Relaxed structures: B2NP

In B2NP, every P atom was replaced by As or Sb. Each began in the structure of B2NP, and the atoms and the lattice relaxed within its symmetry.

B2NP (R3m), relaxed in PBEsol (our DFT code):
{"group": "R3m", "cell": {"a": 2.9, "c": 28.535}, "sites": [["B", "3a", 0, 0, 0.249], ["B", "3a", 0, 0, 0.511], ["B", "3a", 0, 0, 0.7496], ["B", "3a", 0, 0, 0.988], ["N", "3a", 0, 0, 0.1949], ["N", "3a", 0, 0, 0.933], ["P", "3a", 0, 0, 0.4424], ["P", "3a", 0, 0, 0.6821]]}

B2NP (R3m), relaxed in MS0 (VASP):
{"group": "R3m", "cell": {"a": 2.915, "c": 28.452}, "sites": [["B", "3a", 0, 0, 0.2488], ["B", "3a", 0, 0, 0.5105], ["B", "3a", 0, 0, 0.7499], ["B", "3a", 0, 0, 0.9887], ["N", "3a", 0, 0, 0.1949], ["N", "3a", 0, 0, 0.9333], ["P", "3a", 0, 0, 0.442], ["P", "3a", 0, 0, 0.6819]]}

B2NAs (R3m), unstable to distortion according to a learned potential, relaxed in PBEsol (our DFT code):
{"group": "R3m", "cell": {"a": 3.007, "c": 29.467}, "sites": [["As", "3a", 0, 0, 0.3191], ["As", "3a", 0, 0, 0.5561], ["B", "3a", 0, 0, 0.0152], ["B", "3a", 0, 0, 0.2507], ["B", "3a", 0, 0, 0.4864], ["B", "3a", 0, 0, 0.7515], ["N", "3a", 0, 0, 0.0678], ["N", "3a", 0, 0, 0.8033]]}

B2NAs (R3m), unstable to distortion according to a learned potential, relaxed in MS0 (VASP):
{"group": "R3m", "cell": {"a": 3.033, "c": 29.427}, "sites": [["As", "3a", 0, 0, 0.4434], ["As", "3a", 0, 0, 0.6805], ["B", "3a", 0, 0, 0.2484], ["B", "3a", 0, 0, 0.5132], ["B", "3a", 0, 0, 0.7496], ["B", "3a", 0, 0, 0.9854], ["N", "3a", 0, 0, 0.1968], ["N", "3a", 0, 0, 0.9325]]}

B2NSb (R3m), unstable to distortion according to a learned potential, relaxed in PBEsol (our DFT code):
{"group": "R3m", "cell": {"a": 3.235, "c": 31.402}, "sites": [["B", "3a", 0, 0, 0.2471], ["B", "3a", 0, 0, 0.5187], ["B", "3a", 0, 0, 0.7491], ["B", "3a", 0, 0, 0.9786], ["N", "3a", 0, 0, 0.1998], ["N", "3a", 0, 0, 0.9306], ["Sb", "3a", 0, 0, 0.4467], ["Sb", "3a", 0, 0, 0.6794]]}

B2NSb (R3m), unstable to distortion according to a learned potential, relaxed in MS0 (VASP):
{"group": "R3m", "cell": {"a": 3.273, "c": 31.424}, "sites": [["B", "3a", 0, 0, 0.2471], ["B", "3a", 0, 0, 0.5185], ["B", "3a", 0, 0, 0.7494], ["B", "3a", 0, 0, 0.9789], ["N", "3a", 0, 0, 0.2001], ["N", "3a", 0, 0, 0.9309], ["Sb", "3a", 0, 0, 0.4463], ["Sb", "3a", 0, 0, 0.6789]]}

B2NSb (R3m), unstable to distortion according to a learned potential, relaxed in LDA (CP2K):
{"group": "R3m", "cell": {"a": 3.22, "c": 31.117}, "sites": [["B", "3a", 0, 0, 0.0208], ["B", "3a", 0, 0, 0.2507], ["B", "3a", 0, 0, 0.4817], ["B", "3a", 0, 0, 0.7527], ["N", "3a", 0, 0, 0.0692], ["N", "3a", 0, 0, 0.8004], ["Sb", "3a", 0, 0, 0.3208], ["Sb", "3a", 0, 0, 0.5537]]}

B2NAs (R3m), held on the lattice of B2NP, relaxed in PBEsol (our DFT code):
{"group": "R3m", "cell": {"a": 2.9, "c": 28.535}, "sites": [["As", "3a", 0, 0, 0.4446], ["As", "3a", 0, 0, 0.6815], ["B", "3a", 0, 0, 0.2488], ["B", "3a", 0, 0, 0.5141], ["B", "3a", 0, 0, 0.7491], ["B", "3a", 0, 0, 0.9844], ["N", "3a", 0, 0, 0.1961], ["N", "3a", 0, 0, 0.9315]]}

B2NAs (R3m), held on the lattice of B2NP, relaxed in MS0 (VASP):
{"group": "R3m", "cell": {"a": 2.915, "c": 28.452}, "sites": [["As", "3a", 0, 0, 0.3188], ["As", "3a", 0, 0, 0.5558], ["B", "3a", 0, 0, 0.0151], ["B", "3a", 0, 0, 0.2507], ["B", "3a", 0, 0, 0.4863], ["B", "3a", 0, 0, 0.7513], ["N", "3a", 0, 0, 0.0683], ["N", "3a", 0, 0, 0.8038]]}

B2NAs (R3m), held on the lattice of B2NP, relaxed in r2SCAN (our DFT code):
{"group": "R3m", "cell": {"a": 2.915, "c": 28.541}, "sites": [["As", "3a", 0, 0, 0.3186], ["As", "3a", 0, 0, 0.5558], ["B", "3a", 0, 0, 0.015], ["B", "3a", 0, 0, 0.2507], ["B", "3a", 0, 0, 0.4864], ["B", "3a", 0, 0, 0.7513], ["N", "3a", 0, 0, 0.0682], ["N", "3a", 0, 0, 0.8038]]}

B2NAs (R3m), held on the lattice of B2NP, relaxed in HSE06 (our DFT code):
{"group": "R3m", "cell": {"a": 2.9, "c": 28.48}, "sites": [["As", "3a", 0, 0, 0.3187], ["As", "3a", 0, 0, 0.5557], ["B", "3a", 0, 0, 0.0152], ["B", "3a", 0, 0, 0.2508], ["B", "3a", 0, 0, 0.4862], ["B", "3a", 0, 0, 0.7512], ["N", "3a", 0, 0, 0.0684], ["N", "3a", 0, 0, 0.8038]]}

B2NAs (R3m), held on the lattice of B2NP, relaxed in LDA (CP2K):
{"group": "R3m", "cell": {"a": 2.88, "c": 28.331}, "sites": [["As", "3a", 0, 0, 0.3185], ["As", "3a", 0, 0, 0.5557], ["B", "3a", 0, 0, 0.0153], ["B", "3a", 0, 0, 0.2508], ["B", "3a", 0, 0, 0.4862], ["B", "3a", 0, 0, 0.7512], ["N", "3a", 0, 0, 0.0684], ["N", "3a", 0, 0, 0.804]]}
